Relaxed structures: PdCu2Sn4

Films of PdCu2Sn4 with (10-11) faces were cut to different thicknesses. Each has the bulk's composition, and bare surfaces. Indices refer to the conventional cell of the ordered crystal (R-3m). The in-plane lattice was held at the bulk's, and all atoms relaxed.

PdCu2Sn4 (R-3m), relaxed in LDA (SIESTA):
{"group": "R-3m", "cell": {"a": 4.234, "c": 26.678}, "sites": [["Cu", "6c", 0, 0, 0.0963], ["Pd", "3a", 0, 0, 0], ["Sn", "6c", 0, 0, 0.2008], ["Sn", "6c", 0, 0, 0.3796]]}

The (10-11) surface of PdCu2Sn4 (R-3m), 3.7 Å film, relaxed in r2SCAN (VASP):
7
Lattice="9.3499 0.0016 0 -0.9801 4.1657 0 0 0 15.7717" pbc="T T F"
Sn 3.545 0.834 6.703
Sn 6.426 3.71 7.624
Cu 1.696 2.597 7.695
Pd 8.369 1.969 7.886
Sn 0.964 0.227 8.148
Cu 5.693 1.339 8.077
Sn 3.844 3.102 9.068

The (10-11) surface of PdCu2Sn4 (R-3m), 3.7 Å film, relaxed in PBEsol (VASP):
7
Lattice="9.2891 0 0 -0.9744 4.1416 0 0 0 15.7717" pbc="T T F"
Sn 3.538 0.832 6.704
Sn 6.38 3.686 7.61
Cu 1.681 2.581 7.66
Pd 8.315 1.956 7.886
Cu 5.659 1.331 8.112
Sn 0.961 0.226 8.162
Sn 3.802 3.08 9.068

The (10-11) surface of PdCu2Sn4 (R-3m), 3.7 Å film, relaxed in LDA (SIESTA):
7
Lattice="9.2216 -0.0056 0 -0.9698 4.1221 0 0 0 15.7717" pbc="T T F"
Sn 3.406 0.801 6.753
Sn 6.367 3.673 7.392
Cu 1.639 2.561 7.768
Pd 8.253 1.942 7.886
Cu 5.646 1.328 8.004
Sn 0.918 0.216 8.38
Sn 3.878 3.088 9.019

The (10-11) surface of PdCu2Sn4 (R-3m), 7.3 Å film, relaxed in r2SCAN (VASP):
14
Lattice="9.3499 0.0016 0 -0.9801 4.1657 0 0 0 19.4222" pbc="T T F"
Sn 3.126 0.735 6.904
Sn 6.717 3.778 6.915
Cu 5.742 1.351 7.73
Pd 8.237 1.938 8.177
Cu 1.532 2.558 8.256
Sn 4.065 3.154 8.471
Sn 0.75 0.177 9.058
Sn 6.638 1.562 10.364
Sn 2.344 2.75 10.952
Cu 4.877 3.346 11.166
Pd 7.521 3.968 11.246
Cu 1.646 0.387 11.693
Sn 4.263 1.003 12.518
Sn -0.308 2.126 12.507

The (10-11) surface of PdCu2Sn4 (R-3m), 7.3 Å film, relaxed in PBEsol (VASP):
14
Lattice="9.2891 0 0 -0.9744 4.1416 0 0 0 19.4222" pbc="T T F"
Sn 3.126 0.735 6.922
Sn 6.706 3.763 6.939
Cu 5.721 1.346 7.704
Pd 8.205 1.93 8.203
Cu 1.537 2.547 8.226
Sn 4.071 3.143 8.507
Sn 0.768 0.181 9.088
Sn 6.572 1.546 10.335
Sn 2.295 2.725 10.915
Cu 4.829 3.321 11.196
Pd 7.451 3.938 11.219
Cu 1.619 0.381 11.718
Sn 4.215 0.992 12.5
Sn -0.34 2.105 12.483

The (10-11) surface of PdCu2Sn4 (R-3m), 7.3 Å film, relaxed in LDA (SIESTA):
14
Lattice="9.2216 -0.0056 0 -0.9698 4.1221 0 0 0 19.4222" pbc="T T F"
Sn 3.113 0.732 6.906
Sn 6.682 3.747 6.915
Cu 5.699 1.341 7.706
Pd 8.143 1.916 8.22
Cu 1.505 2.529 8.194
Sn 4.042 3.126 8.515
Sn 0.771 0.181 9.095
Sn 6.515 1.533 10.327
Sn 2.274 2.71 10.907
Cu 4.811 3.307 11.229
Pd 7.395 3.915 11.202
Cu 1.587 0.373 11.716
Sn 4.173 0.982 12.516
Sn -0.366 2.089 12.507

The (10-11) surface of PdCu2Sn4 (R-3m), 11.0 Å film, relaxed in r2SCAN (VASP):
21
Lattice="9.3499 0.0016 0 -0.9801 4.1657 0 0 0 23.0727" pbc="T T F"
Sn 6.54 3.737 6.763
Sn 2.934 0.69 6.971
Cu 5.646 1.328 7.671
Pd 8.181 1.925 7.985
Cu 1.403 2.528 8.267
Sn 4.008 3.141 8.524
Sn 0.498 0.117 9.144
Sn 6.761 1.591 10.222
Sn 2.17 2.709 10.832
Cu 4.838 3.336 11.184
Pd 7.389 3.937 11.536
Cu 1.57 0.369 11.889
Sn 4.239 0.997 12.241
Sn -0.353 2.115 12.85
Sn 5.91 3.589 13.929
Sn 2.4 0.565 14.549
Cu 5.005 1.178 14.806
Pd 7.577 1.783 15.088
Cu 0.762 2.377 15.402
Sn 3.474 3.016 16.102
Sn 8.238 4.136 16.31

The (10-11) surface of PdCu2Sn4 (R-3m), 11.0 Å film, relaxed in PBEsol (VASP):
21
Lattice="9.2891 0 0 -0.9744 4.1416 0 0 0 23.0727" pbc="T T F"
Sn 6.553 3.727 6.799
Sn 2.966 0.698 7.013
Cu 5.65 1.329 7.664
Pd 8.181 1.925 8
Cu 1.432 2.522 8.256
Sn 4.039 3.136 8.579
Sn 0.527 0.124 9.193
Sn 6.73 1.583 10.208
Sn 2.141 2.689 10.824
Cu 4.815 3.318 11.188
Pd 7.34 3.912 11.536
Cu 1.551 0.365 11.885
Sn 4.225 0.994 12.248
Sn -0.364 2.1 12.864
Sn 5.839 3.559 13.88
Sn 2.327 0.547 14.494
Cu 4.934 1.161 14.817
Pd 7.474 1.758 15.073
Cu 0.716 2.354 15.409
Sn 3.4 2.985 16.06
Sn 8.127 4.097 16.273

The (10-11) surface of PdCu2Sn4 (R-3m), 11.0 Å film, relaxed in LDA (SIESTA):
21
Lattice="9.2216 -0.0056 0 -0.9698 4.1221 0 0 0 23.0727" pbc="T T F"
Sn 6.516 3.708 6.788
Sn 2.931 0.69 7.01
Cu 5.621 1.322 7.681
Pd 8.122 1.911 8.004
Cu 1.395 2.503 8.261
Sn 4.002 3.117 8.581
Sn 0.517 0.122 9.212
Sn 6.683 1.572 10.208
Sn 2.127 2.676 10.823
Cu 4.797 3.304 11.196
Pd 7.285 3.889 11.536
Cu 1.521 0.358 11.877
Sn 4.19 0.986 12.25
Sn -0.366 2.089 12.865
Sn 5.8 3.54 13.861
Sn 2.315 0.545 14.491
Cu 4.923 1.158 14.811
Pd 7.417 1.745 15.068
Cu 0.696 2.339 15.392
Sn 3.386 2.972 16.063
Sn 8.053 4.07 16.284
